Magnetic moments of Hf5CrIn2 (I4/mcm)

The starting structure is that of Hf5MnSb2 (I4/mcm), with Mn replaced by Cr, and Sb replaced by In.

VASP relaxed the atoms and the lattice in PBE, with PBE PAW potentials (Cr_pv, In_d, Hf_pv), a 520 eV cutoff, Gaussian smearing of 0.1 eV and 5×5×5 k-points along the computed cell's own vectors. The spins are collinear and spin–orbit coupling is left out, so no moment has an orbital part. An atom's moment is the part within a sphere round it, so the atoms' moments needn't add up to the cell's.

Computing times, on virtual CPUs of a shared server
Method | k-points | Work | Runs | Total CPU time
PBE (VASP) | 5×5×5 | 1 cell of 16 atoms, relaxed | 3 | 1.7 h
A total includes any relaxation, mostly from another method's geometry, and further runs for band edges, spin states, other properties or references, whose cells and meshes can differ.

The PBE formation energy is against the pure elements, each relaxed by the same method, and has no fitted corrections. In a test on known compounds, such values lay typically 0.05 eV per atom from measured enthalpies, and over 0.18 in one case of ten. It doesn't show whether the crystal is stable against other compounds.

The crystal is tetragonal (I4/mcm). Its 16-atom cell in POSCAR format:
Hf5CrIn2
1.0
-5.5994 5.5994 2.7249
5.5994 -5.5994 2.7249
5.5994 5.5994 -2.7249
Cr In Hf
2 4 10
Direct
0.75 0.75 0
0.25 0.25 0
0.1643 0.6643 0.8285
0.8357 0.3357 0.1715
0.6643 0.8357 0.5
0.3357 0.1643 0.5
0.6954 0.5718 0.2672
0.3046 0.4282 0.7328
0.5718 0.3046 0.8763
0.1955 0.9282 0.1237
0.4282 0.6954 0.1237
0.8046 0.0718 0.8763
0.0718 0.1955 0.2672
0.9282 0.8046 0.7328
0.25 0.75 0.5
0.75 0.25 0.5

Spin moments in μB, in the same order of atoms:
PBE: 0.00 0.00 0.00 0.00 0.00 0.00 0.00 0.00 0.00 0.00 0.00 0.00 0.00 0.00 0.00 0.00

Net spin moment of the 16-atom cell: PBE gives 0.00 μB
Formation energy: PBE gives −0.106 eV/atom
Volume: PBE gives 21.36 Å³ per atom

In PBE the state given has no atom with a moment of 0.1 μB or more, and no gap or one of under 0.1 eV. Its spins started with sizes of 3 μB on Cr. The crystal was first relaxed from a start with parallel spins, and one other pattern of signs was then tried at that geometry. That ended with much the same moments as the first. An order that wasn't tried may lie lower. The relaxation kept the symmetry of the atoms and their starting spins. Any distortions of under 0.02 Å were then averaged out.